Relaxed structures: BeTlBr3

Films of BeTlBr3 with (001) faces were cut to different thicknesses. Each has the bulk's composition, and bare surfaces. Indices refer to the conventional cell of the ordered crystal (C2/m). The in-plane lattice was held at the bulk's, and all atoms relaxed.

BeTlBr3 (C2/m), relaxed in PBEsol:
{"group": "C2/m", "cell": {"a": 11.253, "b": 9.155, "c": 5.524, "beta": 94.55}, "sites": [["Be", "4g", 0, 0.3437, 0], ["Br", "4i", 0.1019, 0.5, 0.7897], ["Br", "8j", 0.118, 0.215, 0.2357], ["Tl", "4i", 0.1695, 0, 0.7915]]}

BeTlBr3 (C2/m), relaxed in r2SCAN:
{"group": "C2/m", "cell": {"a": 11.473, "b": 9.297, "c": 5.582, "beta": 94.0}, "sites": [["Be", "4g", 0, 0.3437, 0], ["Br", "4i", 0.101, 0.5, 0.7911], ["Br", "8j", 0.1159, 0.2165, 0.2321], ["Tl", "4i", 0.172, 0, 0.784]]}

BeTlBr3 (C2/m), relaxed in r2SCAN+rVV10:
{"group": "C2/m", "cell": {"a": 11.223, "b": 9.232, "c": 5.423, "beta": 92.96}, "sites": [["Be", "4g", 0, 0.3436, 0], ["Br", "4i", 0.1041, 0.5, 0.7836], ["Br", "8j", 0.1167, 0.2158, 0.2372], ["Tl", "4i", 0.1716, 0, 0.7722]]}

The (001) surface of BeTlBr3 (C2/m), 5.4 Å film, relaxed in HSE06:
10
Lattice="7.5085 -0.1331 0 -1.5646 7.3449 0 0 0 15.5911" pbc="T T F"
Br 0.139 2.56 6.482
Br 3.457 6.586 6.482
Br 3.682 3.021 6.603
Tl -0.159 6.186 6.811
Be 1.818 2.68 7.796
Be 3.661 4.915 7.796
Tl 5.638 1.409 8.78
Br 1.797 4.574 8.988
Br 2.022 1.009 9.109
Br 5.34 5.035 9.109

The (001) surface of BeTlBr3 (C2/m), 5.4 Å film, relaxed in PBEsol:
10
Lattice="7.2524 -0.0457 0 -1.4299 7.1102 0 0 0 15.5911" pbc="T T F"
Br 0.119 2.479 6.466
Br 3.412 6.474 6.466
Br 3.636 2.935 6.606
Tl -0.122 6.032 6.818
Be 1.781 2.614 7.796
Be 3.597 4.818 7.796
Tl 5.5 1.399 8.773
Br 1.741 4.497 8.985
Br 1.966 0.957 9.125
Br 5.259 4.952 9.125

The (001) surface of BeTlBr3 (C2/m), 5.4 Å film, relaxed in r2SCAN:
10
Lattice="7.382 -0.062 0 -1.4706 7.2343 0 0 0 15.5911" pbc="T T F"
Br 0.132 2.523 6.471
Br 3.46 6.561 6.471
Br 3.681 2.989 6.606
Tl -0.135 6.133 6.786
Be 1.807 2.655 7.796
Be 3.651 4.892 7.796
Tl 5.592 1.413 8.805
Br 1.777 4.558 8.985
Br 1.998 0.985 9.121
Br 5.326 5.023 9.121

The (001) surface of BeTlBr3 (C2/m), 5.4 Å film, relaxed in r2SCAN+rVV10:
10
Lattice="7.2677 -0.008 0 -1.3958 7.1324 0 0 0 15.5911" pbc="T T F"
Br 0.13 2.49 6.465
Br 3.453 6.521 6.465
Br 3.664 2.962 6.607
Tl -0.112 6.074 6.759
Be 1.797 2.633 7.796
Be 3.631 4.857 7.796
Tl 5.54 1.416 8.832
Br 1.764 4.528 8.984
Br 1.975 0.969 9.126
Br 5.298 5.001 9.126

The (001) surface of BeTlBr3 (C2/m), 10.8 Å film, relaxed in HSE06:
20
Lattice="7.5085 -0.1331 0 -1.5646 7.3449 0 0 0 21.0121" pbc="T T F"
Br 0.216 2.483 6.25
Br 3.548 6.525 6.25
Br 3.769 2.949 6.367
Tl -0.05 6.096 6.533
Be 1.901 2.609 7.547
Be 3.746 4.848 7.547
Tl 5.725 1.337 8.62
Br 1.883 4.504 8.733
Br 2.117 0.922 8.853
Br 5.444 4.958 8.853
Br -0.197 2.829 12.159
Br 3.129 6.865 12.159
Br 3.364 3.283 12.279
Tl -0.479 6.45 12.392
Be 1.501 2.939 13.465
Be 3.346 5.177 13.465
Tl 5.296 1.69 14.479
Br 1.478 4.837 14.645
Br 1.698 1.261 14.762
Br 5.03 5.304 14.762

The (001) surface of BeTlBr3 (C2/m), 10.8 Å film, relaxed in PBEsol:
20
Lattice="7.2524 -0.0457 0 -1.4299 7.1102 0 0 0 21.0121" pbc="T T F"
Br 0.2 2.386 6.417
Br 3.519 6.413 6.417
Br 3.731 2.857 6.566
Tl -0.032 5.958 6.72
Be 1.863 2.544 7.729
Be 3.681 4.75 7.729
Tl 5.601 1.315 8.822
Br 1.818 4.434 8.901
Br 2.066 0.871 9.058
Br 5.362 4.87 9.058
Br -0.207 2.744 11.954
Br 3.089 6.743 11.954
Br 3.338 3.181 12.111
Tl -0.446 6.299 12.19
Be 1.474 2.865 13.283
Be 3.292 5.07 13.283
Tl 5.187 1.657 14.292
Br 1.424 4.758 14.446
Br 1.637 1.202 14.595
Br 4.955 5.229 14.595

The (001) surface of BeTlBr3 (C2/m), 10.8 Å film, relaxed in r2SCAN:
20
Lattice="7.382 -0.062 0 -1.4706 7.2343 0 0 0 21.0121" pbc="T T F"
Br 0.174 2.457 6.394
Br 3.533 6.533 6.394
Br 3.733 2.945 6.523
Tl -0.076 6.085 6.649
Be 1.853 2.614 7.694
Be 3.7 4.854 7.694
Tl 5.632 1.38 8.845
Br 1.82 4.522 8.871
Br 2.074 0.927 9.019
Br 5.398 4.959 9.019
Br -0.167 2.774 11.993
Br 3.157 6.807 11.993
Br 3.411 3.211 12.141
Tl -0.402 6.353 12.167
Be 1.531 2.879 13.318
Be 3.377 5.119 13.318
Tl 5.307 1.648 14.363
Br 1.498 4.788 14.489
Br 1.698 1.201 14.618
Br 5.057 5.276 14.618

The (001) surface of BeTlBr3 (C2/m), 10.8 Å film, relaxed in r2SCAN+rVV10:
20
Lattice="7.2677 -0.008 0 -1.3958 7.1324 0 0 0 21.0121" pbc="T T F"
Br 0.143 2.452 6.465
Br 3.492 6.516 6.465
Br 3.685 2.944 6.6
Tl -0.081 6.049 6.695
Be 1.814 2.618 7.768
Be 3.649 4.844 7.768
Tl 5.55 1.408 8.953
Br 1.78 4.515 8.951
Br 2.032 0.931 9.09
Br 5.346 4.952 9.09
Br -0.14 2.721 11.922
Br 3.174 6.743 11.922
Br 3.426 3.158 12.061
Tl -0.344 6.265 12.06
Be 1.557 2.829 13.244
Be 3.392 5.056 13.244
Tl 5.287 1.624 14.318
Br 1.52 4.729 14.412
Br 1.714 1.157 14.547
Br 5.063 5.221 14.547

The (001) surface of BeTlBr3 (C2/m), 16.3 Å film, relaxed in HSE06:
30
Lattice="7.5085 -0.1331 0 -1.5646 7.3449 0 0 0 26.4332" pbc="T T F"
Br 0.274 2.432 6.061
Br 3.609 6.478 6.061
Br 3.827 2.901 6.168
Tl 0.022 6.037 6.331
Be 1.962 2.558 7.351
Be 3.808 4.797 7.351
Tl 5.778 1.294 8.441
Br 1.947 4.45 8.54
Br 2.186 0.867 8.653
Br 5.51 4.9 8.653
Br -0.121 2.751 11.928
Br 3.221 6.805 11.928
Br 3.452 3.21 12.046
Tl -0.369 6.359 12.099
Be 1.583 2.868 13.217
Be 3.431 5.11 13.217
Tl 5.383 1.619 14.334
Br 1.562 4.768 14.388
Br 1.793 1.173 14.505
Br 5.135 5.228 14.505
Br -0.496 3.078 17.78
Br 2.828 7.111 17.78
Br 3.067 3.528 17.893
Tl -0.764 6.685 17.992
Be 1.206 3.181 19.082
Be 3.052 5.42 19.082
Tl 4.992 1.941 20.102
Br 1.187 5.077 20.266
Br 1.406 1.5 20.372
Br 4.74 5.546 20.372

The (001) surface of BeTlBr3 (C2/m), 16.3 Å film, relaxed in PBEsol:
30
Lattice="7.2524 -0.0457 0 -1.4299 7.1102 0 0 0 26.4332" pbc="T T F"
Br 0.297 2.308 6.359
Br 3.614 6.332 6.359
Br 3.828 2.776 6.503
Tl 0.078 5.868 6.655
Be 1.962 2.463 7.668
Be 3.78 4.668 7.668
Tl 5.694 1.239 8.769
Br 1.92 4.349 8.845
Br 2.17 0.787 8.993
Br 5.465 4.784 8.993
Br -0.124 2.652 11.903
Br 3.196 6.68 11.903
Br 3.433 3.102 12.072
Tl -0.354 6.223 12.086
Be 1.557 2.796 13.217
Be 3.376 5.002 13.217
Tl 5.287 1.574 14.347
Br 1.499 4.696 14.361
Br 1.737 1.118 14.53
Br 5.057 5.146 14.53
Br -0.532 3.014 17.44
Br 2.763 7.011 17.44
Br 3.012 3.449 17.588
Tl -0.761 6.559 17.664
Be 1.153 3.13 18.765
Be 2.971 5.335 18.765
Tl 4.855 1.93 19.778
Br 1.104 5.021 19.93
Br 1.318 1.465 20.075
Br 4.636 5.49 20.075

The (001) surface of BeTlBr3 (C2/m), 16.3 Å film, relaxed in r2SCAN:
30
Lattice="7.382 -0.062 0 -1.4706 7.2343 0 0 0 26.4332" pbc="T T F"
Br 0.29 2.363 6.311
Br 3.647 6.437 6.311
Br 3.848 2.851 6.445
Tl 0.038 5.991 6.569
Be 1.967 2.522 7.613
Be 3.812 4.76 7.613
Tl 5.751 1.282 8.766
Br 1.932 4.43 8.788
Br 2.186 0.835 8.938
Br 5.509 4.867 8.938
Br -0.114 2.704 11.907
Br 3.235 6.768 11.907
Tl -0.35 6.31 12.038
Br 3.47 3.162 12.067
Be 1.579 2.84 13.217
Be 3.425 5.08 13.217
Tl 5.354 1.61 14.395
Br 1.534 4.758 14.366
Br 1.769 1.152 14.526
Br 5.118 5.216 14.526
Br -0.505 3.053 17.495
Br 2.818 7.085 17.495
Br 3.072 3.49 17.645
Tl -0.747 6.638 17.667
Be 1.192 3.16 18.821
Be 3.037 5.398 18.821
Tl 4.966 1.929 19.864
Br 1.156 5.07 19.988
Br 1.357 1.484 20.122
Br 4.714 5.557 20.122

The (001) surface of BeTlBr3 (C2/m), 16.3 Å film, relaxed in r2SCAN+rVV10:
30
Lattice="7.2677 -0.008 0 -1.3958 7.1324 0 0 0 26.4332" pbc="T T F"
Br 0.226 2.385 6.458
Br 3.574 6.447 6.458
Br 3.768 2.876 6.599
Tl 0.002 5.981 6.69
Be 1.895 2.554 7.763
Be 3.727 4.777 7.763
Br 1.856 4.452 8.942
Tl 5.634 1.339 8.95
Br 2.114 0.869 9.087
Br 5.423 4.884 9.087
Br -0.118 2.682 11.914
Br 3.216 6.727 11.914
Tl -0.314 6.241 12.01
Br 3.455 3.134 12.062
Be 1.575 2.816 13.217
Be 3.409 5.04 13.217
Tl 5.298 1.616 14.423
Br 1.529 4.722 14.371
Br 1.768 1.129 14.52
Br 5.101 5.174 14.52
Br -0.439 2.972 17.346
Br 2.87 6.988 17.346
Br 3.128 3.404 17.491
Tl -0.65 6.518 17.483
Be 1.257 3.079 18.67
Be 3.089 5.303 18.67
Tl 4.982 1.876 19.744
Br 1.216 4.98 19.834
Br 1.41 1.409 19.975
Br 4.758 5.471 19.975

The (001) surface of BeTlBr3 (C2/m), 21.7 Å film, relaxed in HSE06:
40
Lattice="7.5085 -0.1331 0 -1.5646 7.3449 0 0 0 31.8542" pbc="T T F"
Br 0.319 2.395 5.874
Br 3.654 6.441 5.874
Br 3.873 2.863 5.984
Tl 0.062 6.004 6.144
Be 2.007 2.521 7.165
Be 3.852 4.761 7.165
Tl 5.826 1.254 8.255
Br 1.99 4.415 8.353
Br 2.229 0.83 8.467
Br 5.555 4.865 8.467
Br -0.067 2.704 11.733
Br 3.276 6.761 11.733
Br 3.508 3.164 11.846
Tl -0.309 6.31 11.894
Be 1.64 2.82 13.017
Be 3.489 5.063 13.017
Tl 5.438 1.573 14.147
Br 1.621 4.719 14.191
Br 1.854 1.122 14.302
Br 5.197 5.178 14.302
Br -0.415 2.992 17.552
Br 2.928 7.048 17.552
Br 3.16 3.451 17.664
Tl -0.657 6.597 17.707
Be 1.293 3.106 18.837
Be 3.142 5.349 18.837
Tl 5.091 1.86 19.96
Br 1.273 5.006 20.008
Br 1.505 1.409 20.121
Br 4.848 5.465 20.121
Br 4.117 -0.005 23.387
Br 6.735 3.172 23.387
Br 2.791 3.755 23.501
Tl -1.044 6.916 23.599
Be 0.929 3.409 24.689
Be 2.775 5.649 24.689
Tl 4.719 2.166 25.71
Br 0.909 5.306 25.871
Br 1.127 1.729 25.98
Br 4.463 5.775 25.98

The (001) surface of BeTlBr3 (C2/m), 21.7 Å film, relaxed in PBEsol:
40
Lattice="7.2524 -0.0457 0 -1.4299 7.1102 0 0 0 31.8542" pbc="T T F"
Br 0.316 2.286 6.33
Br 3.639 6.318 6.33
Br 3.847 2.761 6.466
Tl 0.095 5.854 6.62
Be 1.984 2.444 7.635
Be 3.803 4.65 7.635
Tl 5.707 1.228 8.743
Br 1.944 4.33 8.813
Br 2.199 0.766 8.958
Br 5.491 4.759 8.958
Br -0.051 2.593 11.861
Br 3.268 6.62 11.861
Br 3.507 3.041 12.015
Tl -0.261 6.146 12.03
Be 1.636 2.73 13.166
Be 3.455 4.937 13.166
Tl 5.358 1.515 14.308
Br 1.585 4.625 14.319
Br 1.826 1.047 14.471
Br 5.144 5.073 14.471
Br -0.434 2.909 17.383
Br 2.884 6.935 17.383
Br 3.125 3.356 17.535
Tl -0.648 6.466 17.547
Be 1.255 3.044 18.688
Be 3.074 5.251 18.688
Tl 4.971 1.835 19.825
Br 1.203 4.94 19.839
Br 1.442 1.362 19.993
Br 4.761 5.389 19.993
Br 3.941 0.105 22.897
Br 6.472 3.176 22.897
Br 2.767 3.652 23.041
Tl -0.997 6.754 23.111
Be 0.908 3.331 24.22
Be 2.726 5.537 24.22
Tl 4.616 2.127 25.234
Br 0.863 5.22 25.388
Br 1.071 1.664 25.524
Br 4.394 5.695 25.524

The (001) surface of BeTlBr3 (C2/m), 21.7 Å film, relaxed in r2SCAN:
40
Lattice="7.382 -0.062 0 -1.4706 7.2343 0 0 0 31.8542" pbc="T T F"
Br 0.319 2.339 6.271
Br 3.676 6.412 6.271
Br 3.877 2.827 6.401
Tl 0.07 5.964 6.524
Be 1.998 2.497 7.57
Be 3.842 4.734 7.57
Tl 5.783 1.256 8.727
Br 1.964 4.404 8.747
Br 2.22 0.808 8.892
Br 5.543 4.839 8.892
Br -0.054 2.653 11.85
Br 3.297 6.719 11.85
Br 3.533 3.111 11.994
Tl -0.274 6.248 11.965
Be 1.646 2.784 13.149
Be 3.493 5.025 13.149
Tl 5.412 1.561 14.344
Br 1.608 4.697 14.306
Br 1.847 1.089 14.45
Br 5.195 5.151 14.45
Br -0.418 2.956 17.404
Br 2.93 7.018 17.404
Br 3.169 3.41 17.548
Tl -0.635 6.546 17.511
Be 1.284 3.082 18.705
Be 3.131 5.323 18.705
Tl 5.051 1.859 19.889
Br 1.245 4.996 19.86
Br 1.48 1.388 20.004
Br 4.831 5.454 20.004
Br 4.028 0.065 22.962
Br 6.617 3.206 22.962
Br 2.814 3.703 23.107
Tl -1.006 6.851 23.127
Be 0.935 3.373 24.284
Be 2.779 5.611 24.284
Tl 4.707 2.143 25.33
Br 0.9 5.281 25.453
Br 1.101 1.695 25.584
Br 4.458 5.768 25.584
